Relaxed structures: SnSiGe2

In SnSiGe2, one Ge atom in 12 (site 2 of 6) was replaced by C or Sb. All runs used one cell of 24 atoms, in which the atoms and the lattice relaxed.

SnSiGe2 (Pm), relaxed in PBE (VASP):
{"group": "Pm", "cell": {"a": 7.24, "b": 4.17, "c": 10.233, "beta": 90.09}, "sites": [["Ge", "1a", 0.0198, 0, 0.2537], ["Ge", "1a", 0.3326, 0, 0.5827], ["Ge", "1a", 0.6643, 0, 0.9048], ["Ge", "1b", 0.1708, 0.5, 0.893], ["Ge", "1b", 0.4813, 0.5, 0.2631], ["Ge", "1b", 0.8326, 0.5, 0.6005], ["Si", "1a", 0.3324, 0, 0.3415], ["Si", "1a", 0.6635, 0, 0.6675], ["Si", "1b", 0.1684, 0.5, 0.6581], ["Sn", "1a", 0.0048, 0, 0.9921], ["Sn", "1b", 0.4961, 0.5, 0.002], ["Sn", "1b", 0.8334, 0.5, 0.3408]]}

SnSiGe2 (Pm), relaxed in LDA (CP2K):
{"group": "Pm", "cell": {"a": 7.045, "b": 4.063, "c": 9.958, "beta": 90.05}, "sites": [["Ge", "1a", 0.0179, 0, 0.2533], ["Ge", "1a", 0.3326, 0, 0.5825], ["Ge", "1a", 0.6644, 0, 0.9064], ["Ge", "1b", 0.1704, 0.5, 0.8957], ["Ge", "1b", 0.4829, 0.5, 0.2617], ["Ge", "1b", 0.8325, 0.5, 0.599], ["Si", "1a", 0.3327, 0, 0.3406], ["Si", "1a", 0.6635, 0, 0.6678], ["Si", "1b", 0.1684, 0.5, 0.6592], ["Sn", "1a", 0.0044, 0, 0.9923], ["Sn", "1b", 0.4966, 0.5, 0.0014], ["Sn", "1b", 0.8336, 0.5, 0.34]]}

C substituting for Ge (site 2 of 6) in SnSiGe2 (Pm), 1 in 12, relaxed in PBE (VASP):
24
Lattice="0 -8.2054 0 7.1259 -4.1027 -0.0019 -0.0027 4.1027 10.0428" pbc="T T T"
Ge 3.669 -6.114 2.548
Ge 6.973 -4.103 2.541
Ge 3.669 -2.091 2.548
Ge 7.062 -8.205 2.558
Si 4.738 -8.205 3.319
Si 4.739 -4.103 3.417
Sn 1.215 -6.198 3.492
Sn 1.215 -2.007 3.492
Ge 4.748 -4.103 5.848
Ge 4.69 -8.205 5.86
Ge 1.22 -6.205 6.134
Ge 1.22 -2.001 6.134
Si 5.926 -6.167 6.589
Si 5.926 -2.039 6.589
Si 2.386 -4.103 6.71
Si 2.386 0 7.099
Ge 5.897 -6.135 8.969
Ge 5.897 -2.07 8.969
C 2.392 0 9.042
Ge 2.401 -4.103 9.096
Sn 7.087 -8.205 9.947
Sn 3.457 -1.833 9.92
Sn 0.223 0 9.878
Sn 3.457 1.833 9.92

C substituting for Ge (site 2 of 6) in SnSiGe2 (Pm), 1 in 12, relaxed in LDA (CP2K):
24
Lattice="0 -8.0002 0 6.9319 -4.0001 -0.0043 -0.006 4.0001 9.7803" pbc="T T T"
Ge 6.88 -8 2.49
Ge 3.559 -5.96 2.471
Ge 6.798 -4 2.469
Ge 3.559 -2.04 2.471
Si 4.604 -8 3.222
Si 4.61 -4 3.322
Sn 1.18 -6.043 3.391
Sn 1.18 -1.957 3.391
Ge 4.555 -8 5.701
Ge 4.617 -4 5.694
Ge 1.185 -6.05 5.956
Ge 1.185 -1.95 5.956
Si 5.761 -6.014 6.421
Si 5.761 -1.987 6.421
Si 2.319 -4 6.532
Si 2.32 0 6.902
Ge 5.739 -5.986 8.753
Ge 5.739 -2.014 8.753
C 2.322 0 8.819
Ge 2.33 -4 8.868
Sn 0.204 0 9.631
Sn 6.895 -8 9.688
Sn 3.362 -1.795 9.663
Sn 3.362 1.795 9.663

Sb substituting for Ge (site 2 of 6) in SnSiGe2 (Pm), 1 in 12, relaxed in PBE (VASP):
24
Lattice="0 -8.4243 0 7.2821 -4.2121 0.0027 0.0039 4.2121 10.3408" pbc="T T T"
Sn 3.751 -10.391 0.09
Sn 3.751 -6.458 0.09
Ge 7.131 -8.424 2.664
Ge 7.136 -4.212 2.651
Ge 3.786 -6.322 2.778
Ge 3.786 -2.102 2.778
Sn 1.207 -6.319 3.517
Si 4.864 -4.212 3.539
Sn 1.207 -2.105 3.517
Si 4.861 -8.424 3.55
Ge 4.89 -8.424 6.013
Ge 4.863 -4.212 6.017
Ge 1.209 -6.294 6.185
Ge 1.209 -2.13 6.185
Si 2.447 0 6.738
Si 6.053 -6.314 6.789
Si 6.053 -2.11 6.789
Si 2.456 -4.212 6.878
Ge 6.062 -6.352 9.205
Ge 6.062 -2.072 9.205
Ge 2.416 -4.212 9.318
Sb 2.457 0 9.362
Sn 7.093 -4.212 10.316
Sn 7.25 0 10.297

Sb substituting for Ge (site 2 of 6) in SnSiGe2 (Pm), 1 in 12, relaxed in LDA (CP2K):
24
Lattice="0 -8.1908 0 7.0992 -4.0954 0 0 4.0954 10.0175" pbc="T T T"
Sn 3.657 -10.103 0.084
Sn 3.657 -6.278 0.084
Ge 6.96 -8.191 2.576
Ge 6.968 -4.095 2.56
Ge 3.677 -6.146 2.685
Ge 3.677 -2.045 2.685
Si 4.738 -8.191 3.434
Sn 1.176 -6.143 3.401
Si 4.742 -4.095 3.421
Sn 1.176 -2.047 3.401
Ge 4.762 -8.191 5.834
Ge 4.736 -4.095 5.837
Ge 1.174 -6.119 5.988
Ge 1.174 -2.072 5.988
Si 2.386 0 6.502
Si 5.898 -6.138 6.572
Si 5.898 -2.052 6.572
Si 2.394 -4.095 6.656
Ge 5.906 -6.174 8.935
Ge 5.906 -2.017 8.935
Ge 2.352 -4.095 9.042
Sb 2.39 0 9.075
Sn 7.069 -8.191 9.967
Sn 6.918 -4.095 9.993
